Computed properties of Cr2HF (P-4m2)

This crystal was built from Ti2HF (P-4m2; itself made from TiH by substitution) by replacing Ti by Cr.

We optimised the atoms and lattice with plane-wave PBE in Quantum ESPRESSO, keeping the symmetry. For comparison we relaxed it with the machine-learned potential MACE-MPA-0.

Computing times, on virtual CPUs of a shared server
Method | k-points | One run
PBE (Quantum ESPRESSO) | 12×12×7 | 2.3 min on 1 CPU
MACE-MPA-0 | n/a | under 1 s on 1 CPU
One run is the wall time to compute the 4-atom cell from scratch, at fixed geometry with those k-points, plus any analysis of its bands, orbitals and charges, which differs between methods.

The density of states is a broadened average over interpolated bands, and can be 20% or more from the value at the Fermi level itself. The Fermi velocity is from interpolated bands, which at times puts it 10 to 20% too low. Bulk Cr2HF was computed with parallel spins. At its relaxed geometry under PBE, the lower of two antiparallel starts ends about 260 meV per magnetic atom lower, so the moment, gap and stability given are not the ground state's.

The crystal is tetragonal (P-4m2). Its primitive cell in POSCAR format:
Cr2HF
1.0
2.8558 0 0
0 2.8558 0
0 0 5.256
H F Cr
1 1 2
Direct
0 0 0.5
0 0 0
0.5 0 0.314
0 0.5 0.686

Property | Method and value
Formation energy (eV/atom) | PBE gives −0.206
Spin moment per atom (μB) | PBE gives 1.39
Volume per atom (Å³) | PBE gives 10.72, MACE-MPA-0 gives 17.68
Density of states at E_F (states/eV per atom) | PBE gives 1.16
Mean Fermi velocity (10⁵ m/s) | PBE gives 1.5

It has no band gap in PBE, and the states at the Fermi level are mainly Cr d.

At 0 K, MACE-MPA-0 finds it unstable, with imaginary vibration at the zone centre (down to 118i cm⁻¹).